Computed properties of HfS5 (Cmcm)

This crystal was modelled from TiS5 (Cmcm) by replacing Ti by Hf.

r2SCAN+D3(BJ): meta-GGA DFT (VASP), gave the structure
rev-vdW-DF2: plane-wave DFT (VASP), relaxed for itself
MACE-MPA-0+D3(BJ): machine-learned potential, relaxed for itself

Computing times, on virtual CPUs of a shared Intel Xeon server
Method | k-points | One run
r2SCAN+D3(BJ) (VASP) | 8×8×3 | 5.8 min on 2 CPUs
rev-vdW-DF2 (VASP) | 8×8×3 | 2.4 min on 4 CPUs
r2SCAN (VASP) | 8×8×3 | 7.3 min on 2 CPUs
mTASK (VASP) | 8×8×3 | 3.8 min on 2 CPUs
MACE-MPA-0+D3(BJ) | n/a | under 1 s on 1 CPU
One run is the wall time to compute the 12-atom cell from scratch, at fixed geometry with those k-points, plus any analysis of its bands, orbitals and charges, which differs between methods.

A machine-learned potential finds that this structure, once disturbed, distorts and gains at least 51 meV per atom. The formation energy's elemental references include the S8 molecule. Optical values are for the mean permittivity over polarisations, from direct transitions, broadened by 0.1 eV or more, and lack excitons, local fields and phonons. They have a k-mesh of their own (12×12×4), which can leave them a few per cent off.

Property | Method and value
Formation energy (eV/atom) | r2SCAN+D3(BJ) gives −0.865, rev-vdW-DF2 gives −0.841, MACE-MPA-0+D3(BJ) gives −0.800
Volume per atom (Å³) | r2SCAN+D3(BJ) gives 21.79, rev-vdW-DF2 gives 21.78, MACE-MPA-0+D3(BJ) gives 22.11
Reflectance at 589 nm (%) | r2SCAN+D3(BJ) gives 31.7, rev-vdW-DF2 gives 37.9
Refractive index at 589 nm | r2SCAN+D3(BJ) gives 2.75, rev-vdW-DF2 gives 3.28

It has no band gap in r2SCAN+D3(BJ). With 11×11×4 k-points in place of 8×8×3, r2SCAN+D3(BJ) gives a reflectance at 589 nm of 36.2%.

At 0 K, MACE-MPA-0+D3(BJ) finds it unstable, with imaginary vibration at the zone centre (down to 176i cm⁻¹).

The crystal is orthorhombic (Cmcm). Its primitive cell in fractional coordinates:
a, b, c = 3.472, 6.761, 11.526 Å; α, β, γ = 90°, 90°, 75.12°
S 0.1833 0.6334 0.75
S 0.8167 0.3666 0.25
S 0.7224 0.5553 0.945
S 0.2776 0.4447 0.055
S 0.2776 0.4447 0.445
S 0.7224 0.5553 0.555
S 0.555 0.89 0.3406
S 0.445 0.11 0.6594
S 0.445 0.11 0.8406
S 0.555 0.89 0.1594
Hf 0.8253 0.3494 0.75
Hf 0.1747 0.6506 0.25